Relaxed structures: KAgSe

In KAgSe, one Ag atom in 8 was replaced by Cd, Au or Pb. All runs used one cell of 24 atoms, in which the atoms and the lattice relaxed.

KAgSe (P4/nmm), relaxed in SOGGA (VASP):
{"group": "P4/nmm", "origin": 2, "cell": {"a": 4.414, "c": 7.635}, "sites": [["Ag", "2a", 0.25, 0.75, 0], ["K", "2c", 0.25, 0.25, 0.338], ["Se", "2c", 0.25, 0.25, 0.7864]]}

KAgSe (P4/nmm), relaxed in HSEsol (our DFT code):
{"group": "P4/nmm", "origin": 2, "cell": {"a": 4.46, "c": 7.606}, "sites": [["Ag", "2a", 0.25, 0.75, 0], ["K", "2c", 0.25, 0.25, 0.339], ["Se", "2c", 0.25, 0.25, 0.7855]]}

Cd substituting for Ag in KAgSe (P4/nmm), 1 in 8, relaxed in r2SCAN (our DFT code):
{"group": "I-4m2", "cell": {"a": 9.032, "c": 15.72}, "sites": [["Ag", "2b", 0, 0, 0.5], ["Ag", "4f", 0, 0.5, 0.5007], ["Ag", "8g", 0.2406, 0.2406, 0.5], ["Cd", "2a", 0, 0, 0], ["K", "8i", 0, 0.2491, 0.3306], ["K", "8i", 0, 0.2544, 0.8298], ["Se", "8i", 0, 0.247, 0.106], ["Se", "8i", 0, 0.2501, 0.6101]]}

Cd substituting for Ag in KAgSe (P4/nmm), 1 in 8, relaxed in PBEsol (our DFT code):
{"group": "I-4m2", "cell": {"a": 8.89, "c": 15.629}, "sites": [["Ag", "2b", 0, 0, 0.5], ["Ag", "4f", 0, 0.5, 0.5009], ["Ag", "8g", 0.2429, 0.2429, 0.5], ["Cd", "2a", 0, 0, 0], ["K", "8i", 0, 0.2487, 0.3313], ["K", "8i", 0, 0.2541, 0.8299], ["Se", "8i", 0, 0.2485, 0.1053], ["Se", "8i", 0, 0.2501, 0.608]]}

Cd substituting for Ag in KAgSe (P4/nmm), 1 in 8, relaxed in SOGGA (VASP):
{"group": "I-4m2", "cell": {"a": 8.842, "c": 15.624}, "sites": [["Ag", "2b", 0, 0, 0.5], ["Ag", "4f", 0, 0.5, 0.5009], ["Ag", "8g", 0.2437, 0.2437, 0.5], ["Cd", "2a", 0, 0, 0], ["K", "8i", 0, 0.2486, 0.3316], ["K", "8i", 0, 0.254, 0.8299], ["Se", "8i", 0, 0.2492, 0.1051], ["Se", "8i", 0, 0.2501, 0.6071]]}

Cd substituting for Ag in KAgSe (P4/nmm), 1 in 8, relaxed in r2SCAN+SOC (our DFT code):
{"group": "I-4m2", "cell": {"a": 9.028, "c": 15.725}, "sites": [["Ag", "2b", 0, 0, 0.5], ["Ag", "4f", 0, 0.5, 0.5008], ["Ag", "8g", 0.2407, 0.2407, 0.5], ["Cd", "2a", 0, 0, 0], ["K", "8i", 0, 0.2492, 0.3306], ["K", "8i", 0, 0.2543, 0.8297], ["Se", "8i", 0, 0.247, 0.106], ["Se", "8i", 0, 0.25, 0.6101]]}

Au substituting for Ag in KAgSe (P4/nmm), 1 in 8, relaxed in r2SCAN (our DFT code):
24
Lattice="-0.0176 9.1371 -0.0342 -9.1152 0.0177 0.031 4.5397 -4.6068 7.7244" pbc="T T T"
Au -0.823 0.784 0.012
Ag -2.783 2.756 0.023
Ag -0.086 4.482 0.021
Ag -6.866 6.894 0.011
Ag -2.198 6.812 0.079
Se 0.054 6.687 1.642
Se 0.153 2.242 1.73
Se -4.475 6.837 1.672
Se -4.542 2.186 1.827
K -6.857 -0.092 2.513
K -6.768 4.526 2.575
K -2.251 -0.07 2.715
K -2.243 4.531 2.701
K 0.01 -2.377 5.043
K -4.516 -2.342 5.098
K 0.005 2.186 5.128
K -4.498 2.264 5.282
Se 2.316 -0.067 5.955
Se 2.26 4.357 5.958
Se -2.285 -0.135 6.108
Se -2.162 4.467 6.068
Ag 0.062 -4.544 7.737
Ag -2.205 -2.421 7.683
Ag -0.171 0.183 7.707

Au substituting for Ag in KAgSe (P4/nmm), 1 in 8, relaxed in PBEsol (our DFT code):
24
Lattice="-0.0187 8.9509 -0.0226 -8.9554 0.0187 0.0231 4.4673 -4.5041 7.6561" pbc="T T T"
Au -0.656 0.575 0.019
Ag -2.565 2.554 0.019
Ag -0.075 4.423 0.033
Ag -4.546 4.562 0.006
Ag -6.711 6.721 0.012
Ag -2.178 6.734 0.08
Se 0.04 6.614 1.613
Se -4.422 6.705 1.626
Se -4.474 2.186 1.739
Se 0.126 2.203 1.704
K -6.733 -0.066 2.504
K -6.665 4.457 2.553
K -2.251 -0.028 2.693
K -2.218 4.466 2.661
K -0.007 -2.293 5.02
K -4.469 -2.26 5.059
K -0.012 2.147 5.103
K -4.433 2.239 5.213
Se 2.204 4.305 5.903
Se 2.261 -0.033 5.961
Se -2.172 4.403 6.043
Se -2.251 -0.089 6.081
Ag -2.215 -2.335 7.617
Ag 0.043 -4.452 7.657

Au substituting for Ag in KAgSe (P4/nmm), 1 in 8, relaxed in r2SCAN+SOC (our DFT code):
24
Lattice="-0.0213 9.1385 -0.036 -9.1119 0.0214 0.0321 4.539 -4.6109 7.7246" pbc="T T T"
Au -0.835 0.788 0.011
Ag -2.788 2.756 0.025
Ag -0.094 4.481 0.021
Ag -6.861 6.897 0.01
Ag -2.199 6.82 0.081
Se 0.053 6.686 1.639
Se 0.151 2.237 1.72
Se -4.476 6.84 1.675
Se -4.542 2.186 1.834
K -6.856 -0.091 2.512
K -6.766 4.527 2.569
K -2.25 -0.07 2.72
K -2.246 4.532 2.701
K 0.011 -2.38 5.041
K -4.513 -2.342 5.103
K 0.002 2.187 5.122
K -4.498 2.264 5.287
Se 2.309 -0.069 5.956
Se 2.257 4.354 5.956
Se -2.285 -0.136 6.112
Se -2.162 4.466 6.067
Ag 0.065 -4.545 7.739
Ag -2.192 -2.422 7.685
Ag -0.163 0.19 7.7

Au substituting for Ag in KAgSe (P4/nmm), 1 in 8, relaxed in HSE06 (our DFT code):
24
Lattice="-0.026 9.1996 -0.0364 -9.1824 0.0261 0.0362 4.573 -4.6443 7.7282" pbc="T T T"
Ag -4.538 0.02 0.021
Au -0.765 0.733 0.014
Ag -2.726 2.709 0.025
Ag -0.039 4.539 0.014
Ag -6.943 6.955 0.012
Ag -2.21 6.881 0.089
Se -4.535 6.886 1.645
Se 0.14 2.255 1.718
Se 0.042 6.74 1.653
Se -4.594 2.224 1.767
K -6.924 -0.073 2.538
K -6.826 4.567 2.577
K -2.304 -0.048 2.723
K -2.269 4.577 2.693
K -0.001 -2.39 5.063
K -4.57 -2.324 5.095
K -0.002 2.203 5.142
K -4.552 2.3 5.261
Se 2.32 -0.056 6.012
Se 2.276 4.395 5.983
Se -2.305 -0.114 6.135
Se -2.192 4.503 6.065
Ag -2.266 -2.444 7.679
Ag -0.129 0.12 7.716

Pb substituting for Ag in KAgSe (P4/nmm), 1 in 8, relaxed in r2SCAN (our DFT code):
{"group": "I-4m2", "cell": {"a": 9.08, "c": 15.907}, "sites": [["Ag", "2b", 0, 0, 0.5], ["Ag", "4f", 0, 0.5, 0.5007], ["Ag", "8g", 0.2384, 0.2384, 0.5], ["K", "8i", 0, 0.2466, 0.3302], ["K", "8i", 0, 0.2558, 0.8281], ["Pb", "2a", 0, 0, 0], ["Se", "8i", 0, 0.2522, 0.6089], ["Se", "8i", 0, 0.2601, 0.1128]]}

Pb substituting for Ag in KAgSe (P4/nmm), 1 in 8, relaxed in PBEsol (our DFT code):
{"group": "I-4m2", "cell": {"a": 8.949, "c": 15.771}, "sites": [["Ag", "2b", 0, 0, 0.5], ["Ag", "4f", 0, 0.5, 0.5011], ["Ag", "8g", 0.2422, 0.2422, 0.5], ["K", "8i", 0, 0.2456, 0.3309], ["K", "8i", 0, 0.2559, 0.8284], ["Pb", "2a", 0, 0, 0], ["Se", "8i", 0, 0.2518, 0.6065], ["Se", "8i", 0, 0.2628, 0.1117]]}

Pb substituting for Ag in KAgSe (P4/nmm), 1 in 8, relaxed in SOGGA (VASP):
{"group": "I-4m2", "cell": {"a": 8.903, "c": 15.759}, "sites": [["Ag", "2b", 0, 0, 0.5], ["Ag", "4f", 0, 0.5, 0.5012], ["Ag", "8g", 0.2432, 0.2432, 0.5], ["K", "8i", 0, 0.2452, 0.3311], ["K", "8i", 0, 0.2556, 0.8286], ["Pb", "2a", 0, 0, 0], ["Se", "8i", 0, 0.2516, 0.6056], ["Se", "8i", 0, 0.2635, 0.1112]]}

Pb substituting for Ag in KAgSe (P4/nmm), 1 in 8, relaxed in r2SCAN+SOC (our DFT code):
{"group": "I-4m2", "cell": {"a": 9.075, "c": 15.856}, "sites": [["Ag", "2b", 0, 0, 0.5], ["Ag", "4f", 0, 0.5, 0.001], ["Ag", "8g", 0.2423, 0.2423, 0.5], ["K", "8i", 0, 0.2462, 0.3301], ["K", "8i", 0, 0.2542, 0.8286], ["Pb", "2a", 0, 0, 0], ["Se", "8i", 0, 0.2524, 0.6072], ["Se", "8i", 0, 0.2627, 0.115]]}
